Computed properties of ZrGeO4 (Pmn21)

ZrGeO4 was modelled from HfTiO4 (Pmn21; itself made from TiO2 by substitution) by replacing Ti by Ge, then replacing Hf by Zr.

Method
We optimised the atoms and lattice with plane-wave PBEsol in VASP, keeping the symmetry. We then ran the hybrid HSE06@PBE (GPAW) on the result. For comparison we relaxed it with the machine-learned potential MACE-MPA-0.

Computing times, on virtual CPUs of a shared server
Method | k-points | One run
PBEsol (VASP) | 6×4×3 | not given
mBJ (VASP) | 6×4×3 | not given
HSE06@PBE (GPAW) | 4×2×2 | 3.7 min on 4 CPUs
MACE-MPA-0 | n/a | under 1 s on 1 CPU
One run is the wall time to compute the 12-atom cell from scratch, at fixed geometry with those k-points, plus any analysis of its bands, orbitals and charges, which differs between methods.

The relaxed crystal lies within 0.1 Å of the higher symmetry Imm2. In a test of crystals so near a higher symmetry, about one in twenty had stopped over 1 meV per atom short of its minimum. In PBEsol, the valence edge lies off the points of symmetry and was only roughly located, which at times puts the hole mass 10% or more off.

Structure
The crystal is orthorhombic (Pmn21). Its primitive cell in POSCAR format:
ZrGeO4
1.0
-3.8475 0 0
0 -6.1846 0
0 0 9.1013
O Ge Zr
8 2 2
Direct
0 0.2505 0.0651
0.5 0.9942 0.2629
0 0.4878 0.7598
0.5 0.249 0.908
0 0.751 0.408
0.5 0.5122 0.2598
0 0.0058 0.7629
0.5 0.7495 0.5651
0 0.2482 0.8618
0.5 0.7518 0.3618
0.5 0.2516 0.1424
0 0.7484 0.6424

Properties
Property | Method and value
Band gap (eV) | PBEsol gives 4.03, HSE06@PBE gives 5.76
Formation energy (eV/atom) | PBEsol gives −2.494, MACE-MPA-0 gives −2.529
Volume per atom (Å³) | PBEsol gives 18.05, MACE-MPA-0 gives 18.75
Harmonic-mean electron mass (m_e) | PBEsol gives 0.760
Harmonic-mean hole mass (m_e) | PBEsol gives 3.46

In PBEsol the gap is indirect; the valence edge is mainly O p; the conduction edge is mainly Ge s, O s and O p. Local-orbital PBE in the program SIESTA disagrees on the harmonic-mean electron mass, giving 0.959 m_e.

Experiment
A sample of this composition has been made, with a cell that fits I41/amd (Hirano et al., 2002).

Stability
At 0 K, MACE-MPA-0 finds it unstable, with imaginary vibration at the zone centre (down to 52i cm⁻¹).